Monoclinic WPtS2Se2 from first principles

WPtS2Se2 was modelled from TaPtS2Se2 (Cm; itself made from PtSe2 by substitution) by replacing Ta by W.

Structure relaxed by r2SCAN+D3(BJ) in the program VASP. Also run on that structure: the hybrid HSE06+D3(BJ) (VASP). Relaxed separately: rev-vdW-DF2 (VASP).

Computing times, on virtual CPUs of a shared Intel Xeon server
Method | k-points | One run
r2SCAN+D3(BJ) (VASP) | 11×8×11 | not given
r2SCAN+D3(BJ) (GPAW) | 11×8×11 | 8.7 min on 8 CPUs
rev-vdW-DF2 (VASP) | 11×8×11 | not given
HSE06+D3(BJ) (VASP) | 10×6×10 | not given
One run is the wall time to compute the 6-atom cell from scratch, at fixed geometry with those k-points, plus any analysis of its bands, orbitals and charges, which differs between methods. HSE06+D3(BJ) (VASP) takes its exact exchange from every second k-point along each axis.

A machine-learned potential finds that this structure, once disturbed, distorts and gains at least 36 meV per atom. The formation energy's elemental references include the S8 molecule. HSE06+D3(BJ) tends to make a metal's bands too wide and its moments too large, so a GGA is often nearer to measurement. The density of states is a broadened average over interpolated bands, and can be 20% or more from the value at the Fermi level itself.

The crystal is monoclinic, Cm (No. 8), with a = 13.090 Å, b = 3.393 Å, c = 6.102 Å, β = 116.5°. Its sites are S 2a (0.6334, 0, 0.962), 2a (0.8660, 0, 0.516); Se 2a (0.3829, 0, 0.055), 2a (0.1140, 0, 0.442); W 2a (0.5040, 0, 0.560); Pt 2a (0.9998, 0, 0.964).

Method | Formation energy (eV/atom) | Volume per atom (Å³) | Density of states at E_F (states/eV per atom)
r2SCAN+D3(BJ) | −0.367 | 20.21 | 0.48
HSE06+D3(BJ) | n/a | n/a | 0.32
rev-vdW-DF2 | −0.350 | 20.02 | 0.56

It has no band gap in r2SCAN+D3(BJ), and the states at the Fermi level are mainly W d and Pt d. It has none in HSE06+D3(BJ) either.